Relaxed structures: CuAuIn

In CuAuIn, a fraction x of the Cu atoms was replaced by Co. Every composition used one cell of 12 atoms with 4 of these sites, and the atoms and the lattice relaxed.

CuAuIn (Imma), relaxed in r2SCAN (VASP) (doubtful: the k-mesh, or the interpolation on it, may be too coarse):
{"group": "Imma", "cell": {"a": 5.63, "b": 6.745, "c": 6.036}, "sites": [["Au", "4a", 0, 0, 0], ["Cu", "4d", 0.25, 0.25, 0.75], ["In", "4b", 0, 0, 0.5]]}

CuAuIn (Imma), relaxed in PBEsol (VASP) (doubtful: the k-mesh, or the interpolation on it, may be too coarse):
{"group": "Imma", "cell": {"a": 5.608, "b": 6.667, "c": 5.988}, "sites": [["Au", "4a", 0, 0, 0], ["Cu", "4d", 0.25, 0.25, 0.75], ["In", "4b", 0, 0, 0.5]]}

CoCu3Au4In4 (P2/m), relaxed in PBEsol (VASP):
{"group": "P2/m", "cell": {"a": 5.551, "b": 6.646, "c": 6.002, "beta": 91.29}, "sites": [["Au", "4o", 0.2529, 0.2446, 0.2451], ["Co", "1c", 0, 0, 0.5], ["Cu", "1b", 0, 0.5, 0], ["Cu", "1e", 0.5, 0.5, 0], ["Cu", "1g", 0.5, 0, 0.5], ["In", "4o", 0.2441, 0.2482, 0.7448]]}

CoCuAu2In2 (C2/m), relaxed in r2SCAN (VASP):
{"group": "C2/m", "cell": {"a": 7.868, "b": 6.709, "c": 5.545, "beta": 129.94}, "sites": [["Au", "4e", 0.25, 0.25, 0], ["Co", "2c", 0, 0, 0.5], ["Cu", "2a", 0, 0, 0], ["In", "4f", 0.25, 0.25, 0.5]]}

CoCuAu2In2 (C2/m), relaxed in PBEsol (VASP):
{"group": "C2/m", "cell": {"a": 7.848, "b": 6.639, "c": 5.52, "beta": 130.27}, "sites": [["Au", "4e", 0.25, 0.25, 0], ["Co", "2c", 0, 0, 0.5], ["Cu", "2a", 0, 0, 0], ["In", "4f", 0.25, 0.25, 0.5]]}

Co3CuAu4In4 (P2/m), spin-polarized, relaxed in PBEsol (VASP):
{"group": "P2/m", "cell": {"a": 5.517, "b": 6.591, "c": 5.971, "beta": 92.9}, "sites": [["Au", "4o", 0.2541, 0.2613, 0.2612], ["Co", "1b", 0, 0.5, 0], ["Co", "1c", 0, 0, 0.5], ["Co", "1e", 0.5, 0.5, 0], ["Cu", "1g", 0.5, 0, 0.5], ["In", "4o", 0.2441, 0.25, 0.7569]]}

CoAuIn (Imma), spin-polarized, relaxed in r2SCAN (VASP):
{"group": "Imma", "cell": {"a": 5.48, "b": 6.814, "c": 6.106}, "sites": [["Au", "4a", 0, 0, 0], ["Co", "4d", 0.25, 0.25, 0.75], ["In", "4b", 0, 0, 0.5]]}

CoAuIn (Imma), spin-polarized, relaxed in PBEsol (VASP):
{"group": "Imma", "cell": {"a": 5.493, "b": 6.578, "c": 5.956}, "sites": [["Au", "4a", 0, 0, 0], ["Co", "4d", 0.25, 0.25, 0.75], ["In", "4b", 0, 0, 0.5]]}
